Relaxed structures: TiNbMo2N4

Films of TiNbMo2N4 with (11-20) faces were cut to different thicknesses. Each has the bulk's composition, and bare surfaces. The in-plane lattice was held at the bulk's, and all atoms relaxed.

TiNbMo2N4 (P-6m2), relaxed in r2SCAN:
{"group": "P-6m2", "cell": {"a": 2.878, "c": 11.287}, "sites": [["Mo", "2g", 0, 0, 0.2546], ["N", "2h", "1/3", "2/3", 0.1263], ["N", "2i", "2/3", "1/3", 0.3793], ["Nb", "1a", 0, 0, 0], ["Ti", "1b", 0, 0, 0.5]]}

TiNbMo2N4 (P-6m2), relaxed in r2SCAN+SOC:
{"group": "P-6m2", "cell": {"a": 2.878, "c": 11.287}, "sites": [["Mo", "2g", 0, 0, 0.2546], ["N", "2h", "1/3", "2/3", 0.1263], ["N", "2i", "2/3", "1/3", 0.3793], ["Nb", "1a", 0, 0, 0], ["Ti", "1b", 0, 0, 0.5]]}

The (11-20) surface of TiNbMo2N4 (P-6m2), 4.3 Å film, relaxed in r2SCAN:
24
Lattice="11.2874 0 0 0 4.9851 0 0 0 15.8577" pbc="T T F"
Nb 0 2.279 6.526
N 1.52 0.918 6.578
N 9.767 0.918 6.578
Ti 5.644 2.709 6.582
N 4.236 4.043 6.585
N 7.052 4.043 6.585
Mo 2.824 2.576 6.688
Mo 8.464 2.576 6.688
Nb 0 0.049 7.929
N 4.269 1.637 7.929
N 7.018 1.637 7.929
N 1.339 3.315 7.929
N 9.948 3.315 7.929
Mo 2.861 4.895 7.929
Ti 5.644 4.939 7.929
Mo 8.426 4.895 7.929
Mo 2.824 2.576 9.169
Mo 8.464 2.576 9.169
N 1.52 0.918 9.28
N 9.767 0.918 9.28
Nb 0 2.279 9.331
Ti 5.644 2.709 9.276
N 4.236 4.043 9.272
N 7.052 4.043 9.272

The (11-20) surface of TiNbMo2N4 (P-6m2), 4.3 Å film, relaxed in PBEsol:
24
Lattice="11.2333 0 0 0 4.9496 0 0 0 15.8577" pbc="T T F"
N 1.501 0.908 6.573
N 9.732 0.908 6.573
Nb 0 2.277 6.551
Ti 5.617 2.694 6.567
N 4.209 4.014 6.611
N 7.025 4.014 6.611
Mo 2.832 2.504 6.694
Mo 8.401 2.504 6.694
Nb 0 0.031 7.929
N 4.272 1.653 7.929
N 6.961 1.653 7.929
N 1.379 3.305 7.929
N 9.854 3.305 7.929
Mo 2.85 4.924 7.929
Ti 5.617 4.908 7.929
Mo 8.383 4.924 7.929
Mo 2.832 2.504 9.164
Mo 8.401 2.504 9.164
N 4.209 4.014 9.247
N 7.025 4.014 9.247
N 1.501 0.908 9.285
N 9.732 0.908 9.285
Nb 0 2.277 9.307
Ti 5.617 2.694 9.291

The (11-20) surface of TiNbMo2N4 (P-6m2), 4.3 Å film, relaxed in r2SCAN+SOC:
24
Lattice="11.2874 0 0 0 4.9853 0 0 0 15.8577" pbc="T T F"
Nb 0 2.28 6.526
N 1.52 0.918 6.578
N 9.768 0.918 6.578
Ti 5.644 2.709 6.582
N 4.236 4.043 6.586
N 7.052 4.043 6.586
Mo 2.824 2.576 6.688
Mo 8.464 2.576 6.688
Nb 0 0.05 7.929
N 4.269 1.637 7.929
N 7.018 1.637 7.929
N 1.339 3.316 7.929
N 9.949 3.316 7.929
Mo 2.861 4.895 7.929
Ti 5.644 4.939 7.929
Mo 8.426 4.895 7.929
Mo 2.824 2.576 9.169
Mo 8.464 2.576 9.169
N 1.52 0.918 9.28
N 9.768 0.918 9.28
Nb 0 2.28 9.332
Ti 5.644 2.709 9.276
N 4.236 4.043 9.272
N 7.052 4.043 9.272

The (11-20) surface of TiNbMo2N4 (P-6m2), 5.7 Å film, relaxed in r2SCAN:
32
Lattice="11.2874 0 0 0 4.9851 0 0 0 17.2865" pbc="T T F"
Nb 0 2.346 6.513
N 1.495 0.941 6.566
N 9.792 0.941 6.566
Ti 5.644 2.691 6.58
N 4.208 4.011 6.622
N 7.08 4.011 6.622
Mo 2.846 2.521 6.895
Mo 8.441 2.521 6.895
Mo 2.849 0.004 7.819
Mo 8.439 0.004 7.819
N 4.361 1.575 7.826
N 6.926 1.575 7.826
N 1.312 3.389 7.85
N 9.975 3.389 7.85
Nb 0 0.053 7.88
Ti 5.644 4.924 7.9
N 1.312 0.896 9.437
N 9.975 0.896 9.437
Ti 5.644 2.431 9.387
Nb 0 2.546 9.407
Mo 2.849 2.496 9.468
Mo 8.439 2.496 9.468
N 4.361 4.068 9.461
N 6.926 4.068 9.461
Mo 2.846 0.028 10.391
Mo 8.441 0.028 10.391
Ti 5.644 0.199 10.706
N 4.208 1.519 10.665
N 7.08 1.519 10.665
N 1.495 3.434 10.721
N 9.792 3.434 10.721
Nb 0 4.838 10.774

The (11-20) surface of TiNbMo2N4 (P-6m2), 5.7 Å film, relaxed in PBEsol:
32
Lattice="11.2333 0 0 0 4.9496 0 0 0 17.2865" pbc="T T F"
Nb 0 2.35 6.523
N 1.486 0.935 6.585
N 9.748 0.935 6.585
Ti 5.617 2.651 6.588
N 4.2 3.984 6.646
N 7.033 3.984 6.646
Mo 2.835 2.492 6.863
Mo 8.398 2.492 6.863
Mo 2.84 4.947 7.844
Mo 8.393 4.947 7.844
Nb 0 0.047 7.878
N 4.326 1.583 7.868
N 6.908 1.583 7.868
N 1.327 3.353 7.866
N 9.906 3.353 7.866
Ti 5.617 4.91 7.878
N 1.327 0.879 9.42
N 9.906 0.879 9.42
Ti 5.617 2.435 9.409
Nb 0 2.521 9.408
Mo 2.84 2.472 9.443
Mo 8.393 2.472 9.443
N 4.326 4.058 9.419
N 6.908 4.058 9.419
Mo 2.835 0.017 10.423
Mo 8.398 0.017 10.423
N 4.2 1.509 10.641
N 7.033 1.509 10.641
Ti 5.617 0.177 10.699
N 1.486 3.41 10.702
N 9.748 3.41 10.702
Nb 0 4.825 10.763

The (11-20) surface of TiNbMo2N4 (P-6m2), 5.7 Å film, relaxed in r2SCAN+SOC:
32
Lattice="11.2874 0 0 0 4.9853 0 0 0 17.2865" pbc="T T F"
Nb 0 2.346 6.513
N 1.495 0.941 6.566
N 9.792 0.941 6.566
Ti 5.644 2.69 6.58
N 4.208 4.011 6.622
N 7.079 4.011 6.622
Mo 2.846 2.52 6.895
Mo 8.441 2.52 6.895
Mo 2.849 0.004 7.818
Mo 8.438 0.004 7.818
N 4.361 1.575 7.826
N 6.926 1.575 7.826
Nb 0 0.054 7.88
N 1.312 3.39 7.85
N 9.975 3.39 7.85
Ti 5.644 4.923 7.9
N 1.312 0.897 9.436
N 9.975 0.897 9.436
Ti 5.644 2.43 9.387
Nb 0 2.546 9.407
Mo 2.849 2.497 9.468
Mo 8.438 2.497 9.468
N 4.361 4.068 9.461
N 6.926 4.068 9.461
Mo 2.846 0.028 10.391
Mo 8.441 0.028 10.391
Ti 5.644 0.198 10.706
N 4.208 1.519 10.664
N 7.079 1.519 10.664
N 1.495 3.434 10.721
N 9.792 3.434 10.721
Nb 0 4.839 10.774

The (11-20) surface of TiNbMo2N4 (P-6m2), 7.1 Å film, relaxed in r2SCAN:
40
Lattice="11.2874 0 0 0 4.9851 0 0 0 18.7154" pbc="T T F"
Nb 0 2.327 6.488
N 1.513 0.945 6.572
N 9.774 0.945 6.572
Ti 5.644 2.72 6.573
N 4.235 4.037 6.576
N 7.052 4.037 6.576
Mo 2.836 2.577 6.751
Mo 8.452 2.577 6.751
Nb 0 0.032 7.857
N 4.261 1.623 7.884
N 7.027 1.623 7.884
N 1.347 3.342 7.882
N 9.941 3.342 7.882
Mo 2.845 4.899 7.851
Ti 5.644 4.945 7.915
Mo 8.442 4.899 7.851
N 1.388 0.807 9.358
N 9.9 0.807 9.358
Nb 0 2.467 9.358
Mo 2.888 2.534 9.358
Ti 5.644 2.488 9.358
Mo 8.4 2.534 9.358
N 4.292 4.147 9.358
N 6.996 4.147 9.358
N 4.261 1.623 10.831
N 7.027 1.623 10.831
N 1.347 3.342 10.834
N 9.941 3.342 10.834
Ti 5.644 4.945 10.801
Nb 0 0.032 10.859
Mo 2.845 4.899 10.864
Mo 8.442 4.899 10.864
Mo 2.836 2.577 11.964
Mo 8.452 2.577 11.964
N 1.513 0.945 12.143
N 9.774 0.945 12.143
Ti 5.644 2.72 12.142
N 4.235 4.037 12.139
N 7.052 4.037 12.139
Nb 0 2.327 12.227

The (11-20) surface of TiNbMo2N4 (P-6m2), 7.1 Å film, relaxed in PBEsol:
40
Lattice="11.2333 0 0 0 4.9496 0 0 0 18.7154" pbc="T T F"
Nb 0 2.332 6.494
N 1.481 0.936 6.569
N 9.752 0.936 6.569
Ti 5.617 2.693 6.581
N 4.203 4.003 6.634
N 7.03 4.003 6.634
Mo 2.835 2.493 6.769
Mo 8.398 2.493 6.769
Nb 0 0.029 7.856
N 4.262 1.62 7.928
N 6.971 1.62 7.928
N 1.37 3.325 7.888
N 9.863 3.325 7.888
Mo 2.839 4.927 7.893
Ti 5.617 4.913 7.907
Mo 8.394 4.927 7.893
N 1.37 0.813 9.358
N 9.863 0.813 9.358
Nb 0 2.46 9.358
Mo 2.869 2.473 9.358
Ti 5.617 2.491 9.358
Mo 8.364 2.473 9.358
N 4.276 4.108 9.358
N 6.958 4.108 9.358
N 4.262 1.62 10.788
N 6.971 1.62 10.788
N 1.37 3.325 10.828
N 9.863 3.325 10.828
Mo 2.839 4.927 10.822
Ti 5.617 4.913 10.808
Mo 8.394 4.927 10.822
Nb 0 0.029 10.859
Mo 2.835 2.493 11.947
Mo 8.398 2.493 11.947
N 1.481 0.936 12.146
N 9.752 0.936 12.146
Ti 5.617 2.693 12.135
N 4.203 4.003 12.082
N 7.03 4.003 12.082
Nb 0 2.332 12.221

The (11-20) surface of TiNbMo2N4 (P-6m2), 7.1 Å film, relaxed in r2SCAN+SOC:
40
Lattice="11.2874 0 0 0 4.9853 0 0 0 18.7154" pbc="T T F"
Nb 0 2.327 6.489
N 1.513 0.945 6.572
N 9.775 0.945 6.572
Ti 5.644 2.72 6.573
N 4.235 4.037 6.577
N 7.053 4.037 6.577
Mo 2.837 2.576 6.751
Mo 8.451 2.576 6.751
Nb 0 0.032 7.856
N 4.261 1.623 7.885
N 7.026 1.623 7.885
N 1.347 3.342 7.881
N 9.94 3.342 7.881
Mo 2.846 4.9 7.851
Ti 5.644 4.946 7.914
Mo 8.442 4.9 7.851
N 1.388 0.807 9.358
N 9.899 0.807 9.358
Nb 0 2.468 9.358
Mo 2.886 2.535 9.358
Ti 5.644 2.488 9.358
Mo 8.401 2.535 9.358
N 4.292 4.147 9.358
N 6.995 4.147 9.358
N 4.261 1.623 10.831
N 7.026 1.623 10.831
N 1.347 3.342 10.834
N 9.94 3.342 10.834
Ti 5.644 4.946 10.801
Nb 0 0.032 10.859
Mo 2.846 4.9 10.864
Mo 8.442 4.9 10.864
Mo 2.837 2.576 11.965
Mo 8.451 2.576 11.965
N 1.513 0.945 12.144
N 9.775 0.945 12.144
Ti 5.644 2.72 12.142
N 4.235 4.037 12.138
N 7.053 4.037 12.138
Nb 0 2.327 12.227
